Relaxed structures from a DFT study of interstitial Ar in SnO2 (P42/mnm)

They can include metastable forms and reference structures, such as a clean host or a free molecule. Learned potentials proposed many of the starting structures, and made any amorphous part.

A periodic cell (ArO96Sn48, charge +1, atomic moments summing to 1 μB), relaxed in r2SCAN:
145
Lattice="-9.5187 -9.5187 0 9.5187 -9.5187 0 0 -9.5187 9.6027" pbc="T T T"
O 1.136 -17.239 0
O -1.442 -15.74 0
O 3.304 -15.727 0
Sn 0.007 -14.28 0
O -3.317 -12.815 0
O 1.453 -12.823 0
O -5.893 -11.317 0
O -1.476 -10.955 0
O 3.308 -10.983 0
O 7.936 -10.999 0
Ar -7.137 -9.518 0
Sn -4.513 -9.492 0
Sn 0.002 -9.512 0
Sn 4.758 -9.524 0
Sn 9.275 -9.544 0
O 1.453 -8.053 0
O 6.237 -8.081 0
O -3.174 -8.037 0
O -1.446 -6.187 0
O 3.307 -6.214 0
Sn -4.748 -4.761 0
Sn -0.008 -4.756 0
Sn 4.753 -4.756 0
O -3.311 -3.33 0
O 1.457 -3.308 0
O -0.973 -18.127 1.636
Sn -2.393 -16.64 1.603
Sn 2.41 -16.561 1.638
O -3.833 -15.198 1.594
O 0.952 -15.138 1.627
O -5.71 -13.418 1.627
O -0.925 -13.357 1.594
O 3.827 -13.371 1.602
Sn -7.168 -11.994 1.638
Sn -2.365 -11.916 1.603
Sn 2.378 -11.901 1.599
Sn 7.103 -11.927 1.624
O -8.754 -10.574 1.595
O 5.668 -10.456 1.606
O -3.784 -10.428 1.636
O 0.922 -10.449 1.594
O -0.907 -8.581 1.606
O 3.838 -8.588 1.595
O -5.522 -8.462 1.596
Sn -2.342 -7.108 1.624
Sn 2.382 -7.136 1.599
O -3.833 -5.69 1.608
O 0.934 -5.665 1.603
O -0.924 -3.827 1.607
O -1.495 -20.49 3.215
Sn -0.005 -19.067 3.206
O -3.311 -17.573 3.201
O 1.491 -17.619 3.151
O -6.215 -15.747 3.21
O -1.449 -15.726 3.192
O 3.302 -15.709 3.246
Sn -4.75 -14.303 3.213
Sn -0.007 -14.252 3.213
Sn 4.762 -14.274 3.209
O -8.06 -12.846 3.246
O -3.308 -12.829 3.192
O 1.457 -12.808 3.21
O 6.203 -12.833 3.22
O -1.447 -10.982 3.201
O 3.31 -10.967 3.193
O -6.249 -10.937 3.151
Sn -4.753 -9.488 3.207
Sn 0.003 -9.526 3.195
Sn 4.758 -9.51 3.196
O -3.263 -8.065 3.215
O 1.451 -8.069 3.194
O -1.442 -6.204 3.22
Sn -0.001 -4.762 3.21
Sn 2.402 -21.398 4.81
O 0.935 -19.96 4.802
O -0.9 -18.109 4.794
O 3.825 -18.114 4.803
Sn -2.363 -16.661 4.788
Sn 2.359 -16.676 4.81
O -3.824 -15.209 4.806
O 0.911 -15.22 4.791
O 5.694 -15.209 4.797
O -5.669 -13.336 4.791
O -0.933 -13.347 4.806
O 3.849 -13.335 4.811
O 8.585 -13.347 4.797
Sn -2.395 -11.895 4.788
Sn 2.402 -11.879 4.792
Sn 7.124 -11.894 4.814
O -3.857 -10.446 4.794
O 0.935 -10.441 4.8
O 5.661 -10.446 4.809
O -0.901 -8.591 4.809
O 3.826 -8.595 4.8
Sn 2.359 -7.158 4.793
Sn -2.363 -7.142 4.814
O 0.911 -5.701 4.811
Sn -0.007 -23.771 6.39
O 1.457 -22.327 6.393
O -1.447 -20.501 6.402
O 3.31 -20.486 6.409
Sn -4.753 -19.007 6.396
Sn 0.003 -19.045 6.407
Sn 4.758 -19.029 6.407
O -3.262 -17.584 6.388
O 1.451 -17.588 6.409
O 6.208 -17.573 6.401
O -6.217 -15.709 6.357
O -1.442 -15.722 6.383
O 3.304 -15.747 6.393
O 8.069 -15.726 6.411
Sn -4.757 -14.274 6.393
Sn -0.001 -14.281 6.393
Sn 4.768 -14.303 6.39
O -3.316 -12.833 6.383
O 1.459 -12.846 6.356
O 6.21 -12.829 6.411
O -1.495 -10.972 6.388
Sn -0.005 -9.548 6.396
O 3.27 -10.937 6.451
O 1.491 -8.1 6.452
O 0.952 -24.656 7.975
O -0.925 -22.876 8.009
O 3.827 -22.89 8
Sn -2.365 -21.434 8
Sn 2.378 -21.42 8.004
O 0.922 -19.968 8.008
O 5.668 -19.974 7.997
O -3.784 -19.947 7.967
O -0.907 -18.099 7.997
O 3.838 -18.107 8.008
O 8.546 -18.127 7.967
O -5.522 -17.981 8.008
Sn 2.382 -16.654 8.003
Sn -7.109 -16.561 7.965
Sn -2.342 -16.627 7.979
Sn 7.125 -16.64 8
O -3.833 -15.209 7.995
O 0.934 -15.184 8
O 5.685 -15.198 8.009
O 3.808 -13.418 7.975
O -0.924 -13.346 7.995
Sn 2.351 -11.994 7.964
Sn -2.416 -11.927 7.979
O 0.765 -10.574 8.007

A periodic cell (ArO96Sn48), relaxed in r2SCAN:
145
Lattice="-9.5187 -9.5187 0 9.5187 -9.5187 0 0 -9.5187 9.6027" pbc="T T T"
O 3.316 -10.968 0.011
Sn -4.765 -9.478 0.017
O 1.443 -8.073 0.011
O -3.303 -8.03 0.023
O -6.201 -6.235 0.005
O -1.45 -6.205 0
O -3.309 -3.318 0
O 1.442 -3.288 0.006
O -1.456 -1.492 0.022
Sn 0.007 -0.045 0.017
O -0.91 -18.107 1.595
Sn -2.362 -16.654 1.6
Sn 2.34 -16.666 1.583
O -3.819 -15.206 1.597
O 0.895 -15.201 1.579
O -5.653 -13.36 1.579
O -0.94 -13.355 1.597
O 3.855 -13.351 1.603
Sn -7.097 -11.895 1.583
Sn -2.396 -11.906 1.601
Sn 2.391 -11.906 1.602
Sn 7.108 -11.923 1.609
O -8.576 -10.454 1.613
O -3.848 -10.453 1.595
O 0.932 -10.455 1.586
O 5.669 -10.452 1.603
O -5.7 -8.588 1.613
O -0.908 -8.589 1.602
O 3.827 -8.587 1.585
Sn -2.348 -7.118 1.609
Sn 2.368 -7.135 1.603
O -3.819 -5.681 1.605
O 0.905 -5.691 1.603
O -0.94 -3.842 1.605
O -1.482 -20.442 3.156
Sn 0.007 -19.034 3.199
O -3.312 -17.561 3.185
O 1.444 -17.587 3.201
O -6.204 -15.747 3.194
O -1.449 -15.735 3.206
O 3.21 -15.703 3.152
Sn -4.758 -14.284 3.196
Sn -0.001 -14.277 3.197
Sn 4.737 -14.324 3.198
O -7.967 -12.858 3.152
O -3.309 -12.826 3.206
O 1.445 -12.814 3.194
O -6.202 -10.973 3.201
O -1.448 -10.998 3.186
O 3.303 -10.963 3.2
Sn 0.016 -9.554 3.186
Sn -4.765 -9.527 3.199
Sn 4.743 -9.487 3.185
O -3.276 -8.118 3.156
O 1.457 -8.079 3.201
Sn 0.024 -4.718 3.198
O 6.251 -12.86 3.273
O -1.491 -6.181 3.273
O -0.576 -22.569 4.756
Sn -2.354 -21.28 4.797
O 0.931 -19.962 4.798
O -3.802 -19.86 4.763
O -5.685 -18.119 4.813
O -0.938 -18.132 4.803
O 3.829 -18.117 4.798
Sn -2.385 -16.663 4.801
Sn 2.388 -16.655 4.788
O 5.338 -15.511 4.755
O -3.837 -15.207 4.801
O 0.916 -15.211 4.796
O -0.922 -13.354 4.801
O 3.795 -13.355 4.763
O -5.674 -13.35 4.796
Sn -7.146 -11.906 4.787
Sn -2.374 -11.898 4.801
Sn 2.365 -11.881 4.797
O -3.82 -10.429 4.803
O 0.926 -10.441 4.812
O -0.956 -8.699 4.764
Sn -2.406 -7.279 4.797
Sn 2.394 -7.161 4.798
O 0.965 -5.687 4.763
Ar 7.139 -14.278 5.697
Sn 0.162 -23.835 6.404
O 1.555 -22.367 6.429
O -1.449 -20.472 6.432
O 3.305 -20.49 6.391
Sn -4.746 -19.059 6.413
Sn 0.016 -19.032 6.403
Sn 4.744 -19.048 6.402
O -3.311 -17.576 6.404
O 1.456 -17.589 6.391
O 6.21 -17.608 6.432
O 8.411 -16.126 6.445
O -6.229 -15.721 6.399
O -1.453 -15.74 6.401
O 3.205 -15.712 6.429
Sn -4.76 -14.275 6.4
Sn 0.001 -14.286 6.399
Sn 4.597 -14.244 6.404
O -3.306 -12.82 6.401
O 1.471 -12.84 6.398
O 5.864 -12.431 6.447
O -1.448 -10.984 6.404
O 3.298 -10.969 6.403
Sn -0.013 -9.502 6.412
O 1.461 -8.073 6.403
O -0.943 -22.905 7.936
O 5.702 -15.174 7.935
O 0.992 -24.694 8.05
O 3.854 -22.868 8.013
Sn -2.422 -21.391 8.003
Sn 2.413 -21.402 8.015
O 0.938 -19.963 8.001
O 5.679 -19.967 8.005
O -5.685 -18.109 7.997
O -0.919 -18.112 8.005
O 3.823 -18.116 8.001
Sn -7.126 -16.671 8.003
Sn -2.379 -16.662 8.005
Sn 2.348 -16.677 8.015
Sn 7.182 -16.687 8.003
O -3.833 -15.209 7.995
O 0.906 -15.211 8.013
O -0.925 -13.351 7.995
Sn -2.38 -11.899 8.005
Sn 2.367 -11.889 8.003
O 0.925 -10.452 7.997
O -3.786 -19.853 8.056
O 8.548 -18.224 8.055
O 3.767 -13.386 8.051
O -1.455 -25.242 9.592
Sn -0.018 -23.767 9.593
O -3.303 -22.356 9.593
O 1.454 -22.327 9.6
O -6.204 -20.479 9.588
O -1.449 -20.516 9.6
Sn -0.007 -19.049 9.599
Sn 4.768 -19.03 9.599
O -8.073 -17.6 9.589
O 6.209 -17.564 9.6
O 3.306 -15.752 9.6
Sn -4.755 -14.296 9.6
Sn -0.004 -14.265 9.6
Sn 4.778 -14.313 9.593

A periodic cell (ArO48Sn24), relaxed in r2SCAN:
73
Lattice="9.5187 0 0 0 9.5187 0 0 0 9.6027" pbc="T T T"
Sn 0.057 4.804 0
Sn 4.76 4.803 0.011
O 1.428 6.34 0.047
O 8.113 7.983 0.047
Sn 4.8 9.506 0.01
O 6.181 1.501 0.052
O 3.377 3.288 0.055
O 3.836 0.906 1.596
O 8.601 0.961 1.586
Sn 2.373 2.347 1.585
Sn 7.178 2.442 1.585
O 0.949 3.83 1.588
O 5.715 3.885 1.599
O 8.606 5.644 1.611
O 3.828 5.721 1.591
Sn 7.158 7.102 1.607
Sn 2.395 7.207 1.606
O 5.725 8.589 1.594
O 0.949 8.671 1.61
Sn 4.825 0.019 3.18
Sn 9.487 0.043 3.2
O 1.441 1.474 3.197
O 6.276 1.477 3.178
O 3.27 3.316 3.18
O 8.109 3.317 3.198
Sn 0.063 4.748 3.202
Sn 4.719 4.774 3.182
O 1.498 6.22 3.189
O 6.203 6.213 3.193
O 3.346 8.095 3.193
O 8.053 8.09 3.189
O 3.941 0.963 4.74
O 5.613 3.832 4.742
O 8.634 5.739 4.732
O 0.915 8.57 4.732
Sn 2.419 2.348 4.792
Sn 7.129 2.441 4.789
O 3.834 5.71 4.797
Sn 7.131 7.13 4.775
Sn 2.419 7.179 4.777
O 5.716 8.602 4.796
O 8.637 0.971 4.869
O 0.912 3.822 4.871
O 1.84 1.137 6.341
O 7.722 3.645 6.343
Sn 4.759 0.003 6.379
O 6.198 1.476 6.362
O 3.343 3.325 6.364
Sn 4.793 4.789 6.379
Sn 9.498 4.922 6.39
O 6.215 6.245 6.4
O 1.432 6.343 6.364
O 8.12 7.967 6.361
O 3.336 8.067 6.4
Sn 0.052 9.389 6.388
Ar 0.029 2.401 7.224
O 8.283 0.571 8.039
O 3.961 0.968 8.024
Sn 2.555 2.426 8.006
Sn 7.004 2.361 8.003
O 5.597 3.824 8.021
O 3.856 5.709 7.991
O 8.597 5.721 8.027
Sn 2.403 7.131 8.01
Sn 7.15 7.181 8.008
O 0.955 8.596 8.027
O 5.703 8.606 7.988
O 1.272 4.232 8.05
O 1.443 1.506 9.524
O 8.106 3.288 9.526
O 6.218 6.226 9.592
O 3.339 8.085 9.59
Sn 9.49 9.506 9.599

A periodic cell (ArO96Sn48), relaxed in r2SCAN:
145
Lattice="-9.5187 -9.5187 0 9.5187 -9.5187 0 0 -9.5187 9.6027" pbc="T T T"
O 3.283 -15.73 0.012
Sn -4.749 -14.268 0.005
Sn -0.003 -14.28 0.005
Sn 4.724 -14.263 0.015
O 1.459 -12.83 0.004
O 6.198 -12.824 0.001
O -1.417 -11.078 0.05
O 3.314 -10.977 0
O 8.053 -10.971 0.004
Sn -4.775 -9.532 0.004
Sn -0.048 -9.546 0.005
Sn 4.789 -9.539 0.015
Sn 9.515 -9.522 0.005
O 6.229 -8.071 0.013
O -3.373 -8.036 0.044
O 3.369 -6.247 0.045
Sn 0.042 -4.735 0.005
O 1.408 -3.2 0.051
O -0.934 -18.104 1.603
Sn 2.374 -16.675 1.602
Sn -2.38 -16.645 1.602
O -3.826 -15.19 1.607
O 0.928 -15.216 1.603
O -0.924 -13.389 1.624
O -5.699 -13.341 1.587
O 3.819 -13.349 1.613
Sn -7.138 -11.858 1.619
Sn -2.385 -11.942 1.618
Sn 2.37 -11.889 1.598
Sn 7.142 -11.913 1.599
O -3.825 -10.46 1.587
O 5.693 -10.453 1.613
O -8.6 -10.411 1.624
O 0.928 -10.426 1.597
O -5.698 -8.611 1.607
O -0.926 -8.584 1.594
O 3.827 -8.613 1.599
Sn 2.357 -7.17 1.592
Sn -2.362 -7.111 1.591
O -3.833 -5.67 1.599
O 0.922 -5.697 1.595
O -0.934 -3.857 1.597
O -1.473 -20.49 3.204
Sn -0.033 -19.017 3.211
O -3.29 -17.589 3.206
O 1.437 -17.579 3.207
O -6.246 -15.741 3.181
O -1.442 -15.741 3.206
O 3.284 -15.731 3.205
Sn -4.803 -14.276 3.184
Sn 0.028 -14.303 3.211
Sn 4.744 -14.286 3.204
O -8.053 -12.834 3.196
O -3.323 -12.834 3.214
O 1.467 -12.83 3.204
O 6.203 -12.837 3.189
O -6.201 -10.966 3.215
O -1.47 -10.967 3.196
O 3.309 -10.965 3.189
Sn -4.719 -9.525 3.183
Sn -0.018 -9.518 3.199
Sn 4.768 -9.516 3.204
O -3.276 -8.06 3.179
O 1.439 -8.069 3.198
O -1.445 -6.213 3.198
Sn 0.013 -4.765 3.2
O 0.894 -20.026 4.758
O 3.931 -18.079 4.752
Sn 2.402 -16.707 4.797
Sn -2.407 -16.615 4.797
O -8.594 -15.205 4.806
O -3.932 -15.239 4.753
O 5.687 -15.195 4.798
O -5.697 -13.355 4.803
O 8.585 -13.377 4.789
O -0.901 -13.296 4.759
O 3.831 -13.344 4.803
Sn -7.132 -11.912 4.798
Sn -2.393 -11.89 4.798
Sn 2.393 -11.868 4.788
Sn 7.119 -11.933 4.787
O 5.682 -10.457 4.803
O -3.828 -10.447 4.803
O 0.928 -10.424 4.788
O -0.93 -8.596 4.806
O 3.824 -8.607 4.798
Sn -2.383 -7.14 4.797
Sn 2.376 -7.143 4.797
O -0.895 -18.085 4.872
O 0.889 -15.236 4.872
Sn -0.01 -23.798 6.404
O 1.439 -22.328 6.406
O -1.427 -20.596 6.369
O 3.31 -20.501 6.399
Sn 0.026 -19.185 6.397
Sn -4.774 -19.059 6.399
Sn 4.748 -19.031 6.389
O 1.815 -17.913 6.353
O -3.342 -17.584 6.369
O 6.219 -17.589 6.397
O -6.225 -15.732 6.398
O 3.332 -15.734 6.37
O 8.056 -15.734 6.402
O -1.815 -15.414 6.355
Sn -4.754 -14.29 6.389
Sn 4.767 -14.261 6.399
Sn -0.031 -14.136 6.397
O -3.316 -12.819 6.398
O 6.207 -12.823 6.413
O 1.421 -12.724 6.368
O -1.445 -10.992 6.406
O 3.306 -10.979 6.413
Sn 0.003 -9.522 6.404
O 1.456 -8.067 6.401
Ar 0.002 -16.662 7.227
O 0.924 -24.718 8.004
O -0.932 -22.884 8.007
O 3.831 -22.872 7.993
Sn -2.371 -21.409 8.015
Sn 2.394 -21.429 8.006
O -3.84 -19.969 8.006
O 0.926 -19.992 8.035
O 5.681 -19.968 7.992
O -1.262 -18.487 8.049
O -5.673 -18.104 7.999
O 3.929 -18.09 8.034
O 8.588 -18.121 8.004
Sn -7.141 -16.653 8
Sn -2.532 -16.69 8.008
Sn 7.134 -16.667 8.001
Sn 2.528 -16.63 8.009
O -3.934 -15.229 8.034
O 5.666 -15.217 7.999
O 3.836 -13.35 8.007
O -0.933 -13.329 8.034
Sn -2.401 -11.891 8.006
Sn 2.364 -11.912 8.015
O 0.927 -10.436 8.006
O 1.256 -14.829 8.052
O 1.424 -17.55 9.536
O -1.429 -15.769 9.535
O -1.458 -25.252 9.598
O -3.309 -22.351 9.601
O -6.214 -20.488 9.6
O -8.067 -17.586 9.598

A periodic cell (ArO48Sn24, charge +2), relaxed in r2SCAN:
73
Lattice="9.5187 0 0 0 9.5187 0 0 0 9.6027" pbc="T T T"
O 1.507 1.451 0.02
O 6.219 1.478 0.014
O 3.325 3.317 0.015
O 8.034 3.347 0.021
O 6.409 6.089 0.049
O 3.135 8.224 0.051
O 3.877 0.982 1.624
O 8.608 0.985 1.62
Sn 2.386 2.409 1.621
Sn 7.157 2.389 1.621
O 0.932 3.81 1.622
O 5.668 3.814 1.625
O 3.723 5.591 1.623
O 8.831 5.712 1.622
Sn 7.454 7.101 1.621
Sn 2.085 7.209 1.621
Ar 4.762 7.153 1.617
O 0.721 8.611 1.621
O 5.817 8.711 1.623
O 1.505 1.452 3.224
O 6.223 1.477 3.232
O 3.324 3.316 3.231
O 8.034 3.345 3.225
O 6.408 6.091 3.197
O 3.136 8.223 3.193
Sn 4.679 0.143 3.295
Sn 9.506 0.08 3.255
Sn 4.866 4.649 3.297
Sn 0.034 4.714 3.256
O 1.483 6.19 3.252
O 8.059 8.124 3.25
O 8.627 0.976 4.84
Sn 2.374 2.41 4.847
Sn 7.17 2.388 4.849
O 0.918 3.821 4.84
O 8.652 5.729 4.824
O 3.925 5.761 4.756
Sn 7.152 7.139 4.826
Sn 2.396 7.176 4.824
O 0.894 8.587 4.822
O 5.619 8.552 4.756
O 3.855 1.002 4.902
O 5.686 3.791 4.904
O 6.283 1.392 6.426
O 1.47 1.456 6.425
O 8.075 3.344 6.425
O 3.26 3.405 6.425
Sn 0.019 4.797 6.423
Sn 4.731 4.824 6.425
O 1.541 6.191 6.423
O 6.224 6.227 6.424
O 3.32 8.087 6.424
O 8.006 8.124 6.424
Sn 0.012 9.518 6.422
Sn 4.812 9.49 6.423
O 3.856 1.002 7.946
O 5.687 3.791 7.945
O 8.626 0.975 8.005
Sn 2.374 2.411 8.003
Sn 7.171 2.388 8.002
O 0.918 3.821 8.007
O 8.652 5.729 8.022
Sn 7.151 7.14 8.023
Sn 2.395 7.175 8.023
O 0.894 8.586 8.021
O 3.925 5.76 8.094
O 5.62 8.553 8.092
Sn 4.678 0.143 9.554
Sn 9.508 0.079 9.587
Sn 4.868 4.649 9.554
Sn 0.033 4.714 9.589
O 1.483 6.188 9.595
O 8.062 8.123 9.597

A periodic cell (ArO96Sn48, charge +1, atomic moments summing to 0.9 μB), relaxed in r2SCAN:
145
Lattice="-9.5187 -9.5187 0 9.5187 -9.5187 0 0 -9.5187 9.6027" pbc="T T T"
Sn -4.748 -14.28 0.009
O -3.293 -12.832 0.004
O 1.449 -12.83 0.017
O 6.222 -12.802 0.001
O -6.221 -10.993 -0.001
O -1.447 -10.967 0.016
O 3.294 -10.963 0.003
Sn 4.75 -9.515 0.009
O 6.206 -8.067 0.009
O -3.331 -8.041 0.032
O -6.19 -6.235 0.031
O 3.314 -6.21 0.01
O -0.911 -18.109 1.601
Sn -2.377 -16.658 1.605
Sn 2.313 -16.673 1.565
O -3.828 -15.201 1.61
O 0.866 -15.229 1.579
O -5.696 -13.371 1.596
O -0.921 -13.353 1.61
O 3.856 -13.296 1.565
Sn -7.171 -11.941 1.582
Sn -2.363 -11.912 1.603
Sn 2.364 -11.882 1.603
Sn 7.175 -11.852 1.58
O -3.854 -10.497 1.565
O -8.587 -10.444 1.598
O 0.921 -10.443 1.611
O 5.698 -10.423 1.596
O -5.729 -8.665 1.634
O -0.869 -8.568 1.58
O 3.829 -8.595 1.611
Sn -2.318 -7.127 1.572
Sn 2.378 -7.138 1.606
O 0.914 -5.685 1.602
O -3.789 -5.608 1.636
O -0.93 -3.831 1.599
O -1.428 -20.485 3.21
Sn 0.002 -19.048 3.204
O -3.294 -17.586 3.205
O 1.452 -17.581 3.188
O -6.223 -15.729 3.205
O -1.455 -15.73 3.203
O 2.957 -15.409 3.185
Sn -4.764 -14.279 3.204
Sn 0.001 -14.284 3.204
Sn 4.789 -14.034 3.199
O -8.088 -12.826 3.21
O -3.319 -12.803 3.206
O 1.465 -12.838 3.205
O 6.24 -12.691 3.19
O -6.234 -11.096 3.19
O -1.463 -10.96 3.204
O 3.322 -10.994 3.206
Sn -4.779 -9.75 3.2
Sn -0.003 -9.511 3.203
Sn 4.766 -9.517 3.205
O -2.979 -8.372 3.192
O 1.455 -8.066 3.203
O -1.448 -6.215 3.189
Sn 0 -4.747 3.204
Ar 4.741 -16.644 3.48
Sn -2.354 -21.392 4.829
Sn 2.359 -21.437 4.827
O 0.934 -19.955 4.814
O -3.82 -19.949 4.808
O 3.621 -18.357 4.821
O -0.898 -18.097 4.808
Sn -2.375 -16.654 4.803
Sn 2.245 -16.71 4.849
O -3.829 -15.198 4.8
O 0.852 -15.233 4.832
O 5.9 -14.955 4.819
O -5.696 -13.365 4.808
O 8.587 -13.357 4.813
O -0.918 -13.349 4.799
O 3.845 -13.312 4.835
Sn -2.362 -11.911 4.807
Sn 2.362 -11.884 4.808
O -3.844 -10.483 4.836
O 0.918 -10.446 4.798
O -0.856 -8.565 4.832
O 3.829 -8.598 4.8
Sn -2.253 -7.09 4.843
Sn 2.376 -7.142 4.803
O 0.901 -5.697 4.807
O 6.169 -17.531 6.335
O 3.347 -15.783 6.333
Sn 0.008 -23.788 6.416
O 1.446 -22.349 6.419
O 3.321 -20.554 6.433
O -1.444 -20.484 6.421
Sn -4.764 -19.036 6.4
Sn -0.008 -19.046 6.418
Sn 4.726 -19.048 6.41
O -3.307 -17.587 6.396
O -6.21 -15.727 6.395
O -1.469 -15.73 6.415
Sn -4.754 -14.278 6.4
Sn -0.025 -14.266 6.419
Sn 4.793 -14.266 6.409
O -3.297 -12.829 6.406
O 1.45 -12.827 6.399
O 6.199 -12.759 6.432
O -1.449 -10.97 6.399
O 3.298 -10.968 6.406
Sn 0.024 -9.529 6.417
O 1.469 -8.066 6.413
O 1.411 -17.573 6.47
O 8.106 -15.743 6.464
O 0.943 -24.706 8.016
O -0.929 -22.86 8.004
O 3.833 -22.896 8.016
Sn -2.38 -21.395 8.022
Sn 2.38 -21.438 8.022
O 0.93 -19.974 8.006
O -3.833 -19.937 8.015
O 5.69 -19.936 8
O -5.683 -18.102 8.004
O -0.944 -18.128 8.017
O 3.839 -18.099 8.005
O 8.577 -18.127 7.997
Sn -2.395 -16.675 7.995
Sn 7.116 -16.683 8.012
Sn -7.124 -16.639 7.992
Sn 2.404 -16.631 8.014
O -3.836 -15.212 8.004
O 0.942 -15.187 7.998
O 5.68 -15.215 8.004
O 3.829 -13.379 7.999
O -0.932 -13.345 8.012
Sn -2.387 -11.887 7.996
Sn 2.386 -11.91 7.997
O 0.933 -10.451 8.01
O -1.47 -25.255 9.596
Sn -0.024 -23.792 9.595
Sn -4.785 -19.036 9.601
Sn 0.025 -19.041 9.596
O -8.069 -17.586 9.572
O 1.471 -17.578 9.597
O -1.451 -15.73 9.577
Sn -4.733 -14.279 9.601
Sn -0.002 -14.28 9.601
O 1.444 -12.834 9.586
O -1.443 -10.96 9.584
Sn 0.002 -9.517 9.598

A periodic cell (ArO48Sn24, charge +1, atomic moments summing to 0.9 μB), relaxed in r2SCAN:
73
Lattice="9.5187 0 0 0 9.5187 0 0 0 9.6027" pbc="T T T"
Ar 2.387 0.001 1.247
O 8.6 0.927 1.605
O 4.183 1.245 1.6
Sn 7.149 2.389 1.588
Sn 2.377 2.618 1.591
O 5.711 3.821 1.576
O 0.932 3.984 1.6
O 3.849 5.539 1.6
O 8.587 5.705 1.576
Sn 2.409 6.905 1.594
Sn 7.151 7.138 1.587
O 0.594 8.277 1.604
O 5.698 8.6 1.605
O 1.428 1.521 3.142
O 3.351 8.006 3.143
Sn 4.823 0 3.217
Sn 9.471 0.011 3.218
O 6.288 1.434 3.21
O 3.303 3.347 3.236
O 8.077 3.308 3.183
Sn 4.82 4.734 3.211
Sn 9.476 4.792 3.21
O 1.476 6.177 3.235
O 6.22 6.217 3.182
O 8.01 8.091 3.211
O 3.806 0.914 4.755
O 8.617 0.926 4.822
Sn 2.348 2.379 4.788
Sn 7.177 2.384 4.8
O 0.912 3.847 4.79
O 5.714 3.818 4.791
O 3.865 5.68 4.79
O 8.581 5.708 4.791
Sn 2.428 7.147 4.787
Sn 7.115 7.142 4.8
O 0.972 8.614 4.754
O 5.678 8.602 4.821
Sn 4.728 0.052 6.388
O 1.467 1.435 6.39
O 6.186 1.494 6.382
O 3.326 3.25 6.382
O 8.086 3.329 6.381
Sn 4.762 4.725 6.377
Sn 0.015 4.801 6.376
O 6.21 6.197 6.382
O 1.451 6.277 6.382
O 8.111 8.031 6.381
O 3.31 8.091 6.39
Sn 0.05 9.472 6.388
O 8.565 0.914 7.908
O 5.731 8.609 7.91
Sn 2.35 2.396 7.984
Sn 7.163 2.405 7.96
O 5.708 3.828 7.981
O 0.951 3.905 7.954
O 3.827 5.622 7.955
O 8.59 5.696 7.982
Sn 2.427 7.131 7.985
Sn 7.136 7.12 7.96
O 3.793 0.878 8.07
O 0.984 8.648 8.072
Sn 9.385 0.064 9.544
Sn 4.91 9.465 9.544
O 6.326 1.413 9.559
O 1.227 1.725 9.572
O 3.315 3.334 9.552
O 8.08 3.301 9.583
Sn 4.805 4.759 9.561
Sn 9.494 4.767 9.562
O 1.464 6.194 9.555
O 6.219 6.224 9.584
O 3.551 7.8 9.573
O 7.973 8.113 9.559
